Relaxed structures from a DFT study of interstitial H in ZnInGaO4 (R3m); ordered model

They can include metastable forms, forms that only their symmetry keeps from distorting, and reference structures, such as a clean host or a free molecule. Many lattices were held, and may come from another functional.

A supercell with the defect (9 Ga, 1 H, 9 In, 36 O and 9 Zn atoms, charge +1), relaxed in r2SCAN:
64
Lattice="-4.9757 -8.6182 0 -9.9514 0 0 3.3171 -3.8303 -8.603" pbc="T T T"
Zn -3.304 -9.566 -8.588
Zn -6.618 -3.826 -8.588
Zn -0.018 -3.841 -8.599
O -6.626 -7.657 -8.467
O -8.313 -10.56 -8.039
O -4.963 -10.554 -8.047
O -1.65 -10.53 -8.05
O -3.298 -7.65 -8.043
O -0.032 -7.667 -8.039
O -4.956 -4.779 -8.043
O -1.668 -4.795 -8.046
O 1.649 -4.768 -8.047
O -6.64 -9.491 -6.208
O -8.22 -6.755 -6.209
O -5.057 -6.753 -6.189
Ga -11.607 -10.534 -6.084
Ga -8.297 -10.532 -6.071
Ga -4.977 -10.518 -6.09
O -9.949 -9.578 -6.081
O -3.317 -9.575 -6.107
Ga -9.949 -7.67 -6.071
Ga -3.33 -7.664 -6.073
O -1.663 -6.715 -6.072
Ga -8.277 -4.801 -6.09
Ga -4.982 -4.802 -6.073
Ga -1.673 -4.8 -6.09
O -6.63 -3.836 -6.107
O -3.327 -3.833 -6.072
O -0.001 -3.834 -6.053
Ga -6.638 -7.666 -5.815
O -8.27 -4.849 -4.153
O -0.04 -1.869 -4.153
O -9.909 -7.638 -4.13
O -3.359 -7.645 -4.129
O -4.981 -4.836 -4.129
O -1.677 -4.801 -4.141
O -6.638 -1.92 -4.137
O -3.274 -1.895 -4.13
O -6.639 -7.666 -3.974
In -9.946 -3.83 -3.224
In -13.269 -9.572 -3.07
In -9.946 -9.576 -3.082
In -11.61 -6.705 -3.074
In -6.63 -3.837 -3.071
In -3.316 -3.834 -3.074
In -6.633 -9.598 -2.944
In -8.309 -6.694 -2.944
In -4.959 -6.696 -2.947
O -11.603 -8.615 -2.013
O -8.318 -8.635 -1.955
O -4.949 -8.636 -1.951
O -9.971 -5.711 -1.99
O -6.634 -5.717 -1.951
O -3.291 -5.733 -1.977
O -8.311 -2.886 -2.039
O -4.967 -2.872 -2.013
O -1.636 -2.911 -1.989
H -9.984 -3.848 -0.835
Zn -11.607 -8.622 -0.041
Zn -9.962 -5.889 -0.001
Zn -3.314 -5.745 -0.011
Zn -4.977 -2.87 -0.041
Zn -8.166 -2.801 -0.048
Zn -1.789 -2.811 0

A supercell with the defect (25 Ga, 1 H, 25 In, 100 O and 25 Zn atoms, charge +1), relaxed in r2SCAN:
176
Lattice="-8.2929 -4.7879 8.603 0 9.5758 8.603 -8.2929 4.7879 -8.603" pbc="T T T"
Ga -9.946 3.826 -6.103
Ga -6.635 3.835 -6.075
O -8.293 4.79 -6.102
Ga -8.295 6.702 -6.086
O -9.931 3.817 -4.148
O -6.635 3.832 -4.124
O -8.288 6.706 -4.13
In -11.612 4.787 -3.212
In -13.27 1.912 -3.056
In -9.952 1.912 -3.057
In -6.635 1.915 -3.05
In -8.291 4.789 -3.057
In -4.976 4.787 -3.063
In -9.95 7.662 -3.057
In -6.628 7.664 -3.067
In -8.294 10.534 -3.062
In -3.318 1.915 -3.045
O -11.611 2.892 -2.01
O -8.299 2.876 -1.992
O -4.98 2.875 -1.99
O -9.968 5.736 -2.01
O -6.629 5.752 -1.999
O -8.284 8.62 -1.999
H -11.603 4.787 -0.833
Zn -11.609 2.714 -0.025
Zn -8.284 2.868 -0.025
Zn -4.979 2.873 -0.02
Zn -6.607 5.75 -0.026
Zn -3.317 5.734 0.01
Zn -9.81 5.827 -0.026
Zn -8.276 8.639 -0.026
Zn -4.985 8.613 0.036
Zn -6.646 11.496 0.011
O -11.607 4.788 0.138
O -6.637 1.916 0.549
O -3.318 1.911 0.542
O -13.287 1.894 0.555
O -9.933 1.893 0.556
O -8.264 4.782 0.556
O -4.979 4.785 0.56
O -9.943 7.688 0.555
O -6.651 7.651 0.565
O -8.298 10.532 0.56
O -11.611 2.962 2.4
O -13.192 5.7 2.4
O -10.03 5.7 2.401
Ga -8.295 -0.953 2.528
Ga -4.984 -0.962 2.5
Ga -11.611 -0.949 2.533
O -13.268 0.014 2.528
O -9.954 0.014 2.529
O -6.637 0.003 2.501
O -3.319 0 2.536
Ga -13.27 1.927 2.528
Ga -9.952 1.926 2.529
Ga -6.634 1.914 2.518
Ga -3.318 1.923 2.5
O -14.925 2.874 2.515
O -8.297 2.874 2.516
O -4.98 2.872 2.501
O -1.656 2.872 2.501
Ga -14.918 4.781 2.528
Ga -8.304 4.781 2.529
Ga -4.981 4.786 2.529
Ga -1.654 4.786 2.528
O -6.648 5.739 2.529
O -3.318 5.74 2.512
Ga -13.259 7.655 2.528
Ga -9.963 7.654 2.528
Ga -6.643 7.656 2.533
Ga -3.318 7.656 2.534
O -11.611 8.614 2.516
O -8.306 8.609 2.528
O -4.981 8.615 2.501
Ga -11.611 10.535 2.518
Ga -8.298 10.529 2.529
Ga -4.98 10.535 2.534
O -9.954 11.488 2.501
O -6.64 11.493 2.511
Ga -11.612 4.787 2.784
O -11.611 -0.959 4.482
O -8.294 -0.955 4.479
O -4.999 -0.971 4.455
O -13.226 1.946 4.476
O -9.996 1.946 4.476
O -6.641 1.918 4.474
O -3.318 1.94 4.455
O -14.879 4.809 4.476
O -8.343 4.809 4.477
O -4.979 4.786 4.479
O -1.657 4.786 4.479
O -13.265 7.606 4.476
O -9.958 7.607 4.476
O -6.634 7.661 4.482
O -3.318 7.661 4.481
O -11.611 10.526 4.474
O -8.296 10.532 4.479
O -4.976 10.532 4.48
O -11.611 4.787 4.627
In -9.954 -0.001 5.541
In -6.638 0.001 5.547
In -8.301 2.876 5.537
In -4.979 2.874 5.547
In -6.636 5.746 5.541
In -14.929 8.617 5.541
In -11.611 8.61 5.536
In -8.293 8.617 5.541
In -8.294 -2.874 5.553
In -3.318 5.745 5.553
In -4.977 8.618 5.558
In -1.66 8.617 5.558
In -11.611 2.854 5.669
In -13.286 5.754 5.67
In -9.936 5.754 5.669
O -9.95 -1.913 6.613
O -6.63 -1.913 6.612
O -11.611 0.93 6.637
O -4.96 0.948 6.593
O -8.301 0.964 6.605
O -6.645 3.832 6.604
O -3.318 3.823 6.611
O -14.952 6.716 6.638
O -8.27 6.716 6.637
O -4.978 6.698 6.613
O -1.659 6.698 6.614
O -13.267 9.566 6.604
O -9.955 9.566 6.604
O -6.64 9.577 6.613
O -3.319 9.575 6.612
O -13.292 3.817 6.663
O -9.931 3.817 6.662
O -11.611 6.728 6.662
Zn -9.95 -1.915 8.584
Zn -6.643 -1.92 8.578
Zn -8.32 0.961 8.577
Zn -5.109 1.035 8.578
Zn -9.943 3.825 8.638
Zn -6.652 3.85 8.577
Zn -3.318 3.84 8.578
Zn -11.61 6.713 8.638
Zn -8.283 6.709 8.613
Zn -4.976 6.7 8.584
Zn -1.661 6.7 8.584
Zn -13.279 9.551 8.577
Zn -9.943 9.551 8.576
Zn -6.637 9.578 8.583
Zn -3.319 9.575 8.576
O -4.974 8.62 9.146
O -1.664 8.62 9.145
O -8.291 -2.872 9.151
O -9.949 -0.003 9.163
O -6.662 -0.005 9.158
O -11.61 2.864 9.162
O -8.277 2.863 9.168
O -4.986 2.899 9.158
O -13.276 5.75 9.162
O -9.945 5.749 9.163
O -6.632 5.743 9.163
O -3.319 5.743 9.152
O -14.929 8.622 9.162
O -11.611 8.637 9.167
O -8.293 8.622 9.163
O -8.28 0.951 11.131
Ga -8.286 2.868 11.136
O -9.948 3.827 11.104
O -6.623 3.821 11.131
Ga -9.949 5.747 11.137
Ga -6.631 5.742 11.132
O -11.611 6.708 11.104
O -8.289 6.705 11.115
O -4.975 6.7 11.104
O -8.295 2.872 13.085
O -9.954 5.744 13.084
O -6.633 5.743 13.082
O -8.29 4.788 15.217
Zn -8.293 4.79 17.187

A supercell with the defect (9 Ga, 1 H, 9 In, 36 O and 9 Zn atoms, charge +1), relaxed in HSE06:
64
Lattice="-4.9688 -8.6062 0 -9.9376 0 0 3.3125 -3.825 -8.6122" pbc="T T T"
Zn -11.58 -12.425 -8.608
Zn -3.302 -9.552 -8.608
O -6.62 -7.646 -8.495
O -1.65 -10.514 -8.053
O -1.667 -4.787 -8.051
O -8.3 -10.542 -8.042
O -4.959 -10.536 -8.049
O -0.03 -7.653 -8.042
O -3.299 -7.638 -8.047
O -4.953 -4.773 -8.047
O 1.645 -4.762 -8.049
O -6.633 -9.474 -6.204
O -8.208 -6.745 -6.204
O -5.053 -6.743 -6.185
Ga -11.592 -10.518 -6.09
Ga -8.288 -10.515 -6.077
Ga -4.97 -10.502 -6.096
O -9.937 -9.563 -6.087
O -3.314 -9.56 -6.108
Ga -9.937 -7.659 -6.076
Ga -3.326 -7.653 -6.08
O -1.662 -6.704 -6.078
Ga -8.267 -4.792 -6.096
Ga -4.977 -4.792 -6.079
Ga -1.673 -4.791 -6.097
O -6.623 -3.828 -6.108
O -3.324 -3.826 -6.078
O -0.003 -3.828 -6.06
Ga -6.63 -7.653 -5.815
O -8.262 -4.838 -4.159
O -0.039 -1.868 -4.159
O -9.9 -7.628 -4.135
O -3.354 -7.633 -4.135
O -4.975 -4.825 -4.135
O -1.675 -4.793 -4.146
O -6.629 -1.915 -4.141
O -3.275 -1.891 -4.135
O -6.631 -7.653 -3.981
In -9.934 -3.823 -3.235
In -13.252 -9.557 -3.083
In -9.935 -9.561 -3.089
In -11.596 -6.694 -3.085
In -6.621 -3.829 -3.083
In -3.314 -3.827 -3.085
In -6.625 -9.583 -2.961
In -8.299 -6.684 -2.961
In -4.953 -6.685 -2.962
O -8.3 -2.879 -2.058
O -11.589 -8.6 -2.028
O -8.305 -8.62 -1.972
O -4.945 -8.622 -1.971
O -9.956 -5.704 -2.009
O -6.627 -5.709 -1.971
O -3.29 -5.724 -1.994
O -4.961 -2.868 -2.028
O -1.637 -2.902 -2.008
H -9.974 -3.844 -0.85
Zn -8.158 -2.796 -0.06
Zn -11.594 -8.609 -0.047
Zn -9.949 -5.88 -0.012
Zn -3.311 -5.735 -0.018
Zn -4.972 -2.866 -0.047
Zn -1.787 -2.805 -0.012
Zn -3.33 -0.009 -0.005

A supercell with the defect (9 Ga, 1 H, 9 In, 36 O and 9 Zn atoms, charge +1), relaxed in PBEsol:
64
Lattice="-4.9748 -8.6167 0 -9.9497 0 0 3.3166 -3.8296 -8.5971" pbc="T T T"
Zn -11.592 -12.439 -8.585
Zn -3.304 -9.562 -8.585
Zn 1.53 -6.639 -8.595
O -6.629 -7.655 -8.482
O -8.313 -10.557 -8.039
O -4.961 -10.552 -8.047
O -1.65 -10.525 -8.049
O -0.035 -7.663 -8.038
O -3.301 -7.647 -8.044
O -4.957 -4.778 -8.044
O -1.669 -4.792 -8.046
O 1.646 -4.763 -8.046
O -6.64 -9.485 -6.216
O -8.217 -6.754 -6.217
O -5.061 -6.753 -6.196
Ga -11.605 -10.531 -6.083
Ga -8.297 -10.529 -6.07
Ga -4.976 -10.514 -6.089
O -9.948 -9.575 -6.08
O -3.317 -9.571 -6.108
Ga -9.949 -7.667 -6.069
Ga -3.331 -7.661 -6.072
O -1.664 -6.713 -6.072
Ga -8.276 -4.798 -6.089
Ga -4.982 -4.8 -6.072
Ga -1.675 -4.798 -6.089
O -6.63 -3.833 -6.108
O -3.328 -3.831 -6.072
O -0.003 -3.832 -6.046
Ga -6.639 -7.663 -5.812
O -8.267 -4.849 -4.153
O -0.041 -1.863 -4.152
O -9.908 -7.634 -4.128
O -3.36 -7.641 -4.128
O -4.981 -4.834 -4.128
O -1.68 -4.8 -4.14
O -6.638 -1.918 -4.135
O -3.273 -1.893 -4.128
O -6.64 -7.663 -3.971
In -9.944 -3.827 -3.233
In -13.268 -9.569 -3.07
In -9.946 -9.572 -3.083
In -11.609 -6.702 -3.072
In -6.629 -3.834 -3.07
In -3.317 -3.831 -3.072
In -6.633 -9.595 -2.942
In -8.309 -6.691 -2.941
In -4.959 -6.693 -2.948
O -11.601 -8.611 -2.014
O -8.318 -8.632 -1.957
O -4.95 -8.632 -1.952
O -9.971 -5.705 -1.99
O -6.634 -5.715 -1.952
O -3.292 -5.73 -1.977
O -8.311 -2.884 -2.043
O -4.967 -2.869 -2.014
O -1.635 -2.911 -1.989
H -9.999 -3.853 -0.871
Zn -8.175 -2.804 -0.051
Zn -11.607 -8.62 -0.044
Zn -9.961 -5.884 0.001
Zn -3.314 -5.741 -0.013
Zn -4.979 -2.867 -0.044
Zn -3.337 -0.01 -0.001
